Relaxed structures: HfZrNb2N4

In HfZrNb2N4, one N atom in 16 (next to 3 Nb and 3 Zr) was replaced by B or C. All runs used one cell of 32 atoms, in which the atoms and the lattice relaxed.

HfZrNb2N4 (P-6m2), relaxed in r2SCAN (our DFT code):
{"group": "P-6m2", "cell": {"a": 3.051, "c": 11.122}, "sites": [["Hf", "1c", "1/3", "2/3", 0], ["N", "2i", "2/3", "1/3", 0.1273], ["N", "2i", "2/3", "1/3", 0.3687], ["Nb", "2g", 0, 0, 0.2491], ["Zr", "1d", "1/3", "2/3", 0.5]]}

HfZrNb2N4 (P-6m2), relaxed in BEEF-vdW (VASP):
{"group": "P-6m2", "cell": {"a": 3.063, "c": 11.158}, "sites": [["Hf", "1c", "1/3", "2/3", 0], ["N", "2i", "2/3", "1/3", 0.1271], ["N", "2i", "2/3", "1/3", 0.3687], ["Nb", "2g", 0, 0, 0.249], ["Zr", "1d", "1/3", "2/3", 0.5]]}

HfZrNb2N4 (P-6m2), relaxed in HSE06 (our DFT code):
{"group": "P-6m2", "cell": {"a": 3.037, "c": 11.053}, "sites": [["Hf", "1c", "1/3", "2/3", 0], ["N", "2i", "2/3", "1/3", 0.1283], ["N", "2i", "2/3", "1/3", 0.3689], ["Nb", "2g", 0, 0, 0.2495], ["Zr", "1d", "1/3", "2/3", 0.5]]}

B substituting for N (next to 3 Nb and 3 Zr) in HfZrNb2N4 (P-6m2), 1 in 16, relaxed in r2SCAN (our DFT code):
{"group": "P3m1", "cell": {"a": 6.148, "c": 11.062}, "sites": [["B", "1a", 0, 0, 0.6329], ["Hf", "1b", "1/3", "2/3", 0.9987], ["Hf", "3d", 0.3322, 0.1661, 0.9988], ["N", "1a", 0, 0, 0.1265], ["N", "1a", 0, 0, 0.3659], ["N", "1a", 0, 0, 0.8751], ["N", "3d", 0.0033, 0.5017, 0.3677], ["N", "3d", 0.5003, 0.0005, 0.1265], ["N", "3d", 0.5004, 0.0007, 0.6314], ["N", "3d", 0.5021, 0.0042, 0.875], ["Nb", "1c", "2/3", "1/3", 0.2494], ["Nb", "1c", "2/3", "1/3", 0.7526], ["Nb", "3d", 0.1667, 0.3334, 0.2484], ["Nb", "3d", 0.1684, 0.3369, 0.7499], ["Zr", "1b", "1/3", "2/3", 0.5007], ["Zr", "3d", 0.3358, 0.1679, 0.5015]]}

B substituting for N (next to 3 Nb and 3 Zr) in HfZrNb2N4 (P-6m2), 1 in 16, relaxed in PBEsol (our DFT code):
{"group": "P3m1", "cell": {"a": 6.114, "c": 10.959}, "sites": [["B", "1a", 0, 0, 0.6326], ["Hf", "1b", "1/3", "2/3", 0.999], ["Hf", "3d", 0.3326, 0.1663, 0.9989], ["N", "1a", 0, 0, 0.1271], ["N", "1a", 0, 0, 0.3663], ["N", "1a", 0, 0, 0.8741], ["N", "3d", 0.0032, 0.5016, 0.3677], ["N", "3d", 0.5002, 0.0004, 0.1272], ["N", "3d", 0.5003, 0.0007, 0.6313], ["N", "3d", 0.502, 0.004, 0.8744], ["Nb", "1c", "2/3", "1/3", 0.2494], ["Nb", "1c", "2/3", "1/3", 0.7519], ["Nb", "3d", 0.1667, 0.3333, 0.2487], ["Nb", "3d", 0.1689, 0.3377, 0.7503], ["Zr", "1b", "1/3", "2/3", 0.501], ["Zr", "3d", 0.3362, 0.1681, 0.501]]}

B substituting for N (next to 3 Nb and 3 Zr) in HfZrNb2N4 (P-6m2), 1 in 16, relaxed in BEEF-vdW (VASP):
{"group": "P3m1", "cell": {"a": 6.172, "c": 11.098}, "sites": [["B", "1a", 0, 0, 0.633], ["Hf", "1b", "1/3", "2/3", 0.9987], ["Hf", "3d", 0.3325, 0.1662, 0.9988], ["N", "1a", 0, 0, 0.1264], ["N", "1a", 0, 0, 0.3659], ["N", "1a", 0, 0, 0.875], ["N", "3d", 0.0032, 0.5016, 0.3676], ["N", "3d", 0.5002, 0.0005, 0.1264], ["N", "3d", 0.5004, 0.0007, 0.6316], ["N", "3d", 0.5021, 0.0041, 0.8752], ["Nb", "1c", "2/3", "1/3", 0.2494], ["Nb", "1c", "2/3", "1/3", 0.7525], ["Nb", "3d", 0.1667, 0.3334, 0.2484], ["Nb", "3d", 0.1684, 0.3369, 0.75], ["Zr", "1b", "1/3", "2/3", 0.5008], ["Zr", "3d", 0.3354, 0.1677, 0.5016]]}

B substituting for N (next to 3 Nb and 3 Zr) in HfZrNb2N4 (P-6m2), 1 in 16, relaxed in HSE06 (our DFT code):
{"group": "P3m1", "cell": {"a": 6.123, "c": 10.99}, "sites": [["B", "1a", 0, 0, 0.6329], ["Hf", "1b", "1/3", "2/3", 0.9986], ["Hf", "3d", 0.3322, 0.1661, 0.9988], ["N", "1a", 0, 0, 0.1272], ["N", "1a", 0, 0, 0.3659], ["N", "1a", 0, 0, 0.8742], ["N", "3d", 0.0035, 0.5017, 0.3678], ["N", "3d", 0.5003, 0.0006, 0.1273], ["N", "3d", 0.5004, 0.0008, 0.6314], ["N", "3d", 0.502, 0.004, 0.8742], ["Nb", "1c", "2/3", "1/3", 0.25], ["Nb", "1c", "2/3", "1/3", 0.7527], ["Nb", "3d", 0.1668, 0.3335, 0.2487], ["Nb", "3d", 0.1687, 0.3374, 0.7496], ["Zr", "1b", "1/3", "2/3", 0.5007], ["Zr", "3d", 0.3361, 0.1681, 0.5015]]}

C substituting for N (next to 3 Nb and 3 Zr) in HfZrNb2N4 (P-6m2), 1 in 16, relaxed in r2SCAN (our DFT code):
{"group": "P3m1", "cell": {"a": 6.122, "c": 11.087}, "sites": [["C", "1a", 0, 0, 0.6321], ["Hf", "1b", "1/3", "2/3", 0.9987], ["Hf", "3d", 0.3331, 0.1665, 0.9996], ["N", "1a", 0, 0, 0.127], ["N", "1a", 0, 0, 0.3674], ["N", "1a", 0, 0, 0.8742], ["N", "3d", 0.0013, 0.5007, 0.3685], ["N", "3d", 0.5001, 0.0002, 0.127], ["N", "3d", 0.5004, 0.0007, 0.6312], ["N", "3d", 0.501, 0.0019, 0.8735], ["Nb", "1c", "2/3", "1/3", 0.2497], ["Nb", "1c", "2/3", "1/3", 0.7519], ["Nb", "3d", 0.1664, 0.3327, 0.7498], ["Nb", "3d", 0.1668, 0.3336, 0.2487], ["Zr", "1b", "1/3", "2/3", 0.5001], ["Zr", "3d", 0.3328, 0.1664, 0.5014]]}

C substituting for N (next to 3 Nb and 3 Zr) in HfZrNb2N4 (P-6m2), 1 in 16, relaxed in PBEsol (our DFT code):
{"group": "P3m1", "cell": {"a": 6.088, "c": 10.983}, "sites": [["C", "1a", 0, 0, 0.6317], ["Hf", "1b", "1/3", "2/3", 0.9989], ["Hf", "3d", 0.3332, 0.1666, 0.9996], ["N", "1a", 0, 0, 0.1275], ["N", "1a", 0, 0, 0.3677], ["N", "1a", 0, 0, 0.8736], ["N", "3d", 0.0013, 0.5007, 0.3686], ["N", "3d", 0.5001, 0.0002, 0.1276], ["N", "3d", 0.5003, 0.0005, 0.631], ["N", "3d", 0.5009, 0.0018, 0.873], ["Nb", "1c", "2/3", "1/3", 0.2499], ["Nb", "1c", "2/3", "1/3", 0.7515], ["Nb", "3d", 0.1666, 0.3332, 0.7498], ["Nb", "3d", 0.1668, 0.3335, 0.249], ["Zr", "1b", "1/3", "2/3", 0.5002], ["Zr", "3d", 0.3331, 0.1665, 0.5012]]}

C substituting for N (next to 3 Nb and 3 Zr) in HfZrNb2N4 (P-6m2), 1 in 16, relaxed in BEEF-vdW (VASP):
{"group": "P3m1", "cell": {"a": 6.146, "c": 11.122}, "sites": [["C", "1a", 0, 0, 0.6321], ["Hf", "1b", "1/3", "2/3", 0.9987], ["Hf", "3d", 0.3332, 0.1666, 0.9996], ["N", "1a", 0, 0, 0.1268], ["N", "1a", 0, 0, 0.3674], ["N", "1a", 0, 0, 0.8743], ["N", "3d", 0.0013, 0.5006, 0.3684], ["N", "3d", 0.5001, 0.0002, 0.1268], ["N", "3d", 0.5003, 0.0006, 0.6313], ["N", "3d", 0.5009, 0.0019, 0.8737], ["Nb", "1c", "2/3", "1/3", 0.2497], ["Nb", "1c", "2/3", "1/3", 0.752], ["Nb", "3d", 0.1663, 0.3325, 0.7498], ["Nb", "3d", 0.1668, 0.3336, 0.2487], ["Zr", "1b", "1/3", "2/3", 0.5001], ["Zr", "3d", 0.3325, 0.1663, 0.5015]]}

C substituting for N (next to 3 Nb and 3 Zr) in HfZrNb2N4 (P-6m2), 1 in 16, relaxed in HSE06 (our DFT code):
{"group": "P3m1", "cell": {"a": 6.095, "c": 11.018}, "sites": [["C", "1a", 0, 0, 0.6318], ["Hf", "1b", "1/3", "2/3", 0.9986], ["Hf", "3d", 0.3331, 0.1665, 0.9996], ["N", "1a", 0, 0, 0.1278], ["N", "1a", 0, 0, 0.3675], ["N", "1a", 0, 0, 0.8733], ["N", "3d", 0.0015, 0.5007, 0.3687], ["N", "3d", 0.5001, 0.0003, 0.1279], ["N", "3d", 0.5004, 0.0008, 0.631], ["N", "3d", 0.501, 0.002, 0.8726], ["Nb", "1c", "2/3", "1/3", 0.2503], ["Nb", "1c", "2/3", "1/3", 0.7517], ["Nb", "3d", 0.1664, 0.3329, 0.7495], ["Nb", "3d", 0.1669, 0.3337, 0.249], ["Zr", "1b", "1/3", "2/3", 0.5001], ["Zr", "3d", 0.3327, 0.1663, 0.5014]]}
